Relaxed structures: Hf4CN3

One point defect at a time was put into Hf4CN3: C vacancy; N-on-C antisite; Hf vacancy (next to 2 C and 4 N). The perfect cell has 32 atoms. Its lattice was held, and the atoms relaxed.

Hf4CN3 (Pm-3m), relaxed in r2SCAN (VASP):
{"group": "Pm-3m", "cell": {"a": 4.542}, "sites": [["C", "1a", 0, 0, 0], ["Hf", "1b", 0.5, 0.5, 0.5], ["Hf", "3d", 0, 0, 0.5], ["N", "3c", 0, 0.5, 0.5]]}

A neutral C vacancy in Hf4CN3 (Pm-3m), 32-atom cell, relaxed in r2SCAN (VASP):
{"group": "Im-3m", "cell": {"a": 9.083}, "sites": [["C", "6b", 0, 0, 0.5], ["Hf", "8c", 0.25, 0.25, 0.25], ["Hf", "12d", 0, 0.25, 0.5], ["Hf", "12e", 0, 0, 0.2561], ["N", "24h", 0, 0.2496, 0.2496]]}

A neutral C vacancy in Hf4CN3 (Pm-3m), 32-atom cell, relaxed in PBEsol (VASP):
{"group": "Im-3m", "cell": {"a": 9.039}, "sites": [["C", "6b", 0, 0, 0.5], ["Hf", "8c", 0.25, 0.25, 0.25], ["Hf", "12d", 0, 0.25, 0.5], ["Hf", "12e", 0, 0, 0.2566], ["N", "24h", 0, 0.2492, 0.2492]]}

A neutral N-on-C antisite in Hf4CN3 (Pm-3m), 32-atom cell, relaxed in r2SCAN (VASP):
{"group": "Im-3m", "cell": {"a": 9.083}, "sites": [["C", "6b", 0, 0, 0.5], ["Hf", "8c", 0.25, 0.25, 0.25], ["Hf", "12d", 0, 0.25, 0.5], ["Hf", "12e", 0, 0, 0.253], ["N", "2a", 0, 0, 0], ["N", "24h", 0, 0.2487, 0.2487]]}

A neutral N-on-C antisite in Hf4CN3 (Pm-3m), 32-atom cell, relaxed in PBEsol (VASP):
{"group": "Im-3m", "cell": {"a": 9.039}, "sites": [["C", "6b", 0, 0, 0.5], ["Hf", "8c", 0.25, 0.25, 0.25], ["Hf", "12d", 0, 0.25, 0.5], ["Hf", "12e", 0, 0, 0.2521], ["N", "2a", 0, 0, 0], ["N", "24h", 0, 0.2491, 0.2491]]}

A neutral Hf vacancy (next to 2 C and 4 N) in Hf4CN3 (Pm-3m), 32-atom cell, relaxed in r2SCAN (VASP):
{"group": "I4/mmm", "cell": {"a": 9.083, "c": 9.083}, "sites": [["C", "4d", 0, 0.5, 0.25], ["C", "4e", 0, 0, 0.2579], ["Hf", "2b", 0, 0, 0.5], ["Hf", "4c", 0, 0.5, 0], ["Hf", "8h", 0.2451, 0.2451, 0], ["Hf", "16n", 0, 0.2464, 0.2459], ["N", "8f", 0.25, 0.25, 0.25], ["N", "8i", 0, 0.259, 0], ["N", "8j", 0, 0.2511, 0.5]]}

A neutral Hf vacancy (next to 2 C and 4 N) in Hf4CN3 (Pm-3m), 32-atom cell, relaxed in PBEsol (VASP):
{"group": "I4/mmm", "cell": {"a": 9.039, "c": 9.039}, "sites": [["C", "4d", 0, 0.5, 0.25], ["C", "4e", 0, 0, 0.2568], ["Hf", "2b", 0, 0, 0.5], ["Hf", "4c", 0, 0.5, 0], ["Hf", "8h", 0.2454, 0.2454, 0], ["Hf", "16n", 0, 0.2468, 0.2462], ["N", "8f", 0.25, 0.25, 0.25], ["N", "8i", 0, 0.2578, 0], ["N", "8j", 0, 0.251, 0.5]]}
